Relaxed structures: NbMoTi2O8

In NbMoTi2O8, a fraction x of the Ti atoms was replaced by Hf. Every composition used one cell of 12 atoms with 2 of these sites, and the atoms and the lattice relaxed.

NbMoHfTiO8 (P2), spin-polarized, relaxed in PBEsol (VASP):
{"group": "P2", "cell": {"a": 5.546, "b": 5.546, "c": 5.641, "beta": 118.69}, "sites": [["Hf", "1b", 0, 0.7545, 0.5], ["Mo", "1a", 0, 0.0041, 0], ["Nb", "1c", 0.5, 0.4966, 0], ["O", "2e", 0.2152, 0.009, 0.4179], ["O", "2e", 0.2159, 0.7443, 0.9241], ["O", "2e", 0.2992, 0.4952, 0.5906], ["O", "2e", 0.2997, 0.2522, 0.0917], ["Ti", "1d", 0.5, 0.2435, 0.5]]}

NbMoHf2O8 (C222), spin-polarized, relaxed in r2SCAN (VASP):
{"group": "C222", "cell": {"a": 5.62, "b": 10.3, "c": 5.622}, "sites": [["Hf", "4k", 0.25, 0.25, 0.7545], ["Mo", "2a", 0, 0, 0], ["Nb", "2c", 0, 0.5, 0.5], ["O", "4g", 0, 0.2058, 0], ["O", "4h", 0, 0.2999, 0.5], ["O", "8l", 0.241, 0.4557, 0.7404]]}

NbMoHf2O8 (C222), spin-polarized, relaxed in PBEsol (VASP):
{"group": "C222", "cell": {"a": 5.607, "b": 10.195, "c": 5.606}, "sites": [["Hf", "4k", 0.25, 0.25, 0.7547], ["Mo", "2a", 0, 0, 0], ["Nb", "2c", 0, 0.5, 0.5], ["O", "4g", 0, 0.2055, 0], ["O", "4h", 0, 0.2998, 0.5], ["O", "8l", 0.2439, 0.4579, 0.7435]]}
